Relaxed structures: ScTaO4

One point defect at a time was put into ScTaO4: Sc vacancy; Ta-on-Sc antisite. The perfect cell has 24 atoms. Its lattice was held, and the atoms relaxed.

A neutral Sc vacancy in ScTaO4 (Cmmm), 24-atom cell, spin-polarized, relaxed in PBE (GPAW):
{"group": "P-1", "cell": {"a": 6.712, "b": 6.931, "c": 7.911, "alpha": 64.02, "beta": 64.9, "gamma": 90.0}, "sites": [["O", "2i", 0.0012, 0.3169, 0.4997], ["O", "2i", 0.0957, 0.8033, 0.7943], ["O", "2i", 0.1694, 0.3739, 0.7473], ["O", "2i", 0.2524, 0.9441, 0.9986], ["O", "2i", 0.2581, 0.5704, 0.9943], ["O", "2i", 0.3246, 0.1337, 0.2393], ["O", "2i", 0.4216, 0.6284, 0.2471], ["O", "2i", 0.4876, 0.1866, 0.5009], ["Sc", "1h", 0.5, 0.5, 0.5], ["Sc", "2i", 0.2413, 0.2514, 0.0052], ["Ta", "2i", 0.1169, 0.6172, 0.2644], ["Ta", "2i", 0.4077, 0.8939, 0.7468]]}

A neutral Ta-on-Sc antisite in ScTaO4 (Cmmm), 24-atom cell, relaxed in PBE (GPAW):
{"group": "Immm", "cell": {"a": 6.712, "b": 6.931, "c": 12.54}, "sites": [["O", "4g", 0, 0.2939, 0], ["O", "4h", 0, 0.3136, 0.5], ["O", "8l", 0, 0.3091, 0.2537], ["O", "8m", 0.1989, 0, 0.1181], ["O", "8m", 0.2062, 0, 0.3754], ["Sc", "2c", 0, 0, 0.5], ["Sc", "4i", 0, 0, 0.2537], ["Ta", "2a", 0, 0, 0], ["Ta", "4j", 0, 0.5, 0.122], ["Ta", "4j", 0, 0.5, 0.3732]]}
